Cubic Mg4InNbO8 from first principles

This crystal was modelled from Mg4AlNbO8 (F-43m; itself made from Mg2SnO4 by substitution) by replacing Al by In.

We optimised the atoms and lattice with plane-wave r2SCAN in VASP, keeping the symmetry. We then ran the hybrid HSE06 (VASP) on the result.

Computing times, on virtual CPUs of a shared AMD EPYC server
Method | k-points | One run
r2SCAN (VASP) | 5×5×5 | 2.2 min on 1 CPU
LAK (VASP) | 5×5×5 | 2.8 min on 1 CPU
TASK (VASP) | 5×5×5 | 9.7 min on 1 CPU
TPSSh (VASP) | 3×3×3 | 4.3 min on 4 CPUs
HSE06 (VASP) | 3×3×3 | 5.8 min on 4 CPUs
HSE06+BSE (VASP) | 6×6×6 | 18 min on 16 CPUs
One run is the wall time to compute the 14-atom cell from scratch, at fixed geometry with those k-points, plus any analysis of its bands, orbitals and charges, which differs between methods. The time of a method with +BSE in its name includes its semilocal bands and screening, but not the run whose gap it borrows.

For the thermal conductivity, force constants were fitted to randomly displaced supercells, with k-meshes of their own, for the phonons' Boltzmann equation with three-phonon, four-phonon and isotope scattering. The crystal is perfect, ordered and at its 0 K volume, and conduction and scattering by electrons are left out. With r2SCAN or PBEsol, half of about 90 measured crystals came within a fifth and nine in ten within a factor of 2, not counting the softest and most anharmonic, for which no value is given. Heat that tunnels between modes is added, by Wigner's formula. Where no program gave Born charges under r2SCAN, PBEsol's were used, which in eleven tests changed a value by up to 4%. A learned potential lacks long-range dipole forces, and is typically 10 to 25% from DFT.

Property | Method and value
Band gap (eV) | r2SCAN gives 3.65, HSE06 gives 4.79
Formation energy (eV/atom) | r2SCAN gives −2.774
Volume per atom (Å³) | r2SCAN gives 11.39
Mean lattice thermal conductivity at 300 K (W/(m K)) | r2SCAN gives 11.1

In r2SCAN the gap is direct; the valence edge is mainly O p; the conduction edge is mainly Nb d and O p. Excitons were added by the Bethe-Salpeter equation (HSE06+BSE, in VASP), on PBEsol bands moved rigidly to the gap of HSE06. In tests, such excitons' binding energies lay up to 35% above those of published calculations. The ions are held still. In a polar crystal their screening weakens the real binding, at times severalfold if it is well under 1 eV. The equation's k-mesh and limited bands can put its refractive index 5% off, or 10% near the absorption edge. HSE06's gap is often 1 to 3 eV too narrow in a wide-gap crystal, and about 1 eV in a thin film, which puts the excitons too low by as much, and an index up to 15% too high. In HSE06+BSE, the lowest direct exciton's binding energy is 0.64 eV and the mean refractive index at 589 nm is 1.98. The binding energy counts from the smallest direct gap, and that exciton is dark or weak.

At 0 K, r2SCAN finds no imaginary vibration at the zone centre.

data_Mg4InNbO8
_symmetry_space_group_name_H-M 'F-43m'
_symmetry_Int_Tables_number 216
_cell_length_a 8.608
_cell_length_b 8.608
_cell_length_c 8.608
_cell_angle_alpha 90
_cell_angle_beta 90
_cell_angle_gamma 90
loop_
_atom_site_label
_atom_site_fract_x
_atom_site_fract_y
_atom_site_fract_z
O1 0.1137 0.1137 0.8863
O2 0.1261 0.1261 0.3739
Mg1 0.1192 0.1192 0.1192
In1 0.25 0.25 0.75
Nb1 0 0 0.5